Relaxed structures: BiSb5Te6

In BiSb5Te6, one Sb atom in 15 (site 3 of 5) was replaced by Si, Sn or Pb. All runs used one cell of 36 atoms, in which the atoms and the lattice relaxed.

BiSb5Te6 (P3m1), relaxed in PBE+D3(BJ) (VASP):
{"group": "P3m1", "cell": {"a": 4.314, "c": 23.378}, "sites": [["Bi", "1a", 0, 0, 0.8738], ["Sb", "1a", 0, 0, 0.129], ["Sb", "1b", "1/3", "2/3", 0.2942], ["Sb", "1b", "1/3", "2/3", 0.5321], ["Sb", "1c", "2/3", "1/3", 0.4654], ["Sb", "1c", "2/3", "1/3", 0.7032], ["Te", "1a", 0, 0, 0.3675], ["Te", "1a", 0, 0, 0.6303], ["Te", "1b", "1/3", "2/3", 0.0562], ["Te", "1b", "1/3", "2/3", 0.7858], ["Te", "1c", "2/3", "1/3", 0.2119], ["Te", "1c", "2/3", "1/3", 0.9505]]}

Si substituting for Sb (site 3 of 5) in BiSb5Te6 (P3m1), 1 in 15, relaxed in PBE+D3(BJ) (VASP):
{"group": "P31m", "cell": {"a": 7.413, "c": 23.41}, "sites": [["Bi", "3c", 0, 0.3388, 0.8703], ["Sb", "1a", 0, 0, 0.4694], ["Sb", "2b", "1/3", "2/3", 0.4673], ["Sb", "2b", "1/3", "2/3", 0.7032], ["Sb", "3c", 0, 0.3337, 0.1281], ["Sb", "3c", 0, 0.6633, 0.5351], ["Sb", "3c", 0, 0.6665, 0.295], ["Si", "1a", 0, 0, 0.7022], ["Te", "1a", 0, 0, 0.212], ["Te", "1a", 0, 0, 0.9468], ["Te", "2b", "1/3", "2/3", 0.2119], ["Te", "2b", "1/3", "2/3", 0.9492], ["Te", "3c", 0, 0.3145, 0.6343], ["Te", "3c", 0, 0.3338, 0.3691], ["Te", "3c", 0, 0.6661, 0.0545], ["Te", "3c", 0, 0.6793, 0.7825]]}

Sn substituting for Sb (site 3 of 5) in BiSb5Te6 (P3m1), 1 in 15, relaxed in PBE+D3(BJ) (VASP):
{"group": "P31m", "cell": {"a": 7.46, "c": 23.428}, "sites": [["Bi", "3c", 0, 0.3331, 0.8735], ["Sb", "1a", 0, 0, 0.4651], ["Sb", "2b", "1/3", "2/3", 0.4658], ["Sb", "2b", "1/3", "2/3", 0.7019], ["Sb", "3c", 0, 0.3334, 0.129], ["Sb", "3c", 0, 0.6665, 0.2945], ["Sb", "3c", 0, 0.6684, 0.5321], ["Sn", "1a", 0, 0, 0.7042], ["Te", "1a", 0, 0, 0.2121], ["Te", "1a", 0, 0, 0.9507], ["Te", "2b", "1/3", "2/3", 0.2122], ["Te", "2b", "1/3", "2/3", 0.9507], ["Te", "3c", 0, 0.3337, 0.3679], ["Te", "3c", 0, 0.3369, 0.6295], ["Te", "3c", 0, 0.6654, 0.7865], ["Te", "3c", 0, 0.6657, 0.056]]}

Pb substituting for Sb (site 3 of 5) in BiSb5Te6 (P3m1), 1 in 15, relaxed in PBE+D3(BJ) (VASP):
{"group": "P31m", "cell": {"a": 7.471, "c": 23.479}, "sites": [["Bi", "3c", 0, 0.3311, 0.8746], ["Pb", "1a", 0, 0, 0.7044], ["Sb", "1a", 0, 0, 0.464], ["Sb", "2b", "1/3", "2/3", 0.4653], ["Sb", "2b", "1/3", "2/3", 0.7018], ["Sb", "3c", 0, 0.3335, 0.1291], ["Sb", "3c", 0, 0.6667, 0.2941], ["Sb", "3c", 0, 0.6696, 0.531], ["Te", "1a", 0, 0, 0.2122], ["Te", "1a", 0, 0, 0.9521], ["Te", "2b", "1/3", "2/3", 0.2122], ["Te", "2b", "1/3", "2/3", 0.951], ["Te", "3c", 0, 0.3334, 0.3673], ["Te", "3c", 0, 0.3452, 0.6283], ["Te", "3c", 0, 0.6601, 0.7882], ["Te", "3c", 0, 0.6653, 0.0565]]}
